Relaxed structures: ZnS

In ZnS, every Zn atom was replaced by Mg or Cd. Each began in the structure of ZnS, and the atoms and the lattice relaxed within its symmetry.

ZnS (R3m), relaxed in rev-vdW-DF2 (CP2K):
{"group": "R3m", "cell": {"a": 3.841, "c": 56.467}, "sites": [["S", "3a", 0, 0, 0.0416], ["S", "3a", 0, 0, 0.1529], ["S", "3a", 0, 0, 0.2639], ["S", "3a", 0, 0, 0.4308], ["S", "3a", 0, 0, 0.6526], ["S", "3a", 0, 0, 0.8752], ["Zn", "3a", 0, 0, 0.1112], ["Zn", "3a", 0, 0, 0.2224], ["Zn", "3a", 0, 0, 0.3891], ["Zn", "3a", 0, 0, 0.6109], ["Zn", "3a", 0, 0, 0.8334], ["Zn", "3a", 0, 0, 0.9997]]}

CdS (R3m), relaxed in rev-vdW-DF2 (CP2K):
{"group": "R3m", "cell": {"a": 4.187, "c": 61.529}, "sites": [["Cd", "3a", 0, 0, 0.1666], ["Cd", "3a", 0, 0, 0.3889], ["Cd", "3a", 0, 0, 0.6111], ["Cd", "3a", 0, 0, 0.7778], ["Cd", "3a", 0, 0, 0.8889], ["Cd", "3a", 0, 0, 0], ["S", "3a", 0, 0, 0.1249], ["S", "3a", 0, 0, 0.3472], ["S", "3a", 0, 0, 0.5694], ["S", "3a", 0, 0, 0.7361], ["S", "3a", 0, 0, 0.8472], ["S", "3a", 0, 0, 0.9583]]}
